Crystal record: PtPdTe2Se2 (P2)

This crystal was derived from PtPdTe4 (P2/m; itself made from PdTe2 by substitution) by making a 2 + 2 superlattice of Te and Se (010) planes ({11-20} on the underlying hexagonal axes).

Structure relaxed by PBE+D3(BJ) in a DFT program.

Computing times, on virtual CPUs of a shared Intel Xeon (Granite Rapids) server
Method | k-points | One run
PBE+D3(BJ) | 7×5×4 | 9.6 min on 1 CPU
One run is the wall time to compute the 12-atom cell from scratch, at fixed geometry with those k-points, plus any analysis of its bands, orbitals and charges, which differs between methods.

The density of states is a broadened average over interpolated bands, and can be 20% or more from the value at the Fermi level itself.

The crystal is monoclinic (P2). Its primitive cell in extended XYZ format, in Å:
12
Lattice="-0.0341 -4.964 0 -6.7967 -0.0735 0 0 0 -7.804" pbc="T T T"
Pd -3.398 -0.037 -5.761
Pd -3.398 -0.037 -2.025
Se -1.181 -3.667 -5.852
Se -2.179 -1.303 -3.914
Se -4.651 -3.735 -3.914
Se -5.65 -1.371 -5.852
Te -1.154 -3.595 -1.974
Te -2.275 -1.364 -7.771
Te -4.555 -3.673 -7.771
Te -5.677 -1.442 -1.974
Pt 0 0 -7.748
Pt 0 0 -3.973

Formation energy (eV/atom): PBE+D3(BJ) gives −0.336
Volume per atom (Å³): PBE+D3(BJ) gives 21.94
Density of states within 0.4 eV of E_F (states/eV per atom): PBE+D3(BJ) gives 0.40

It has no band gap in PBE+D3(BJ).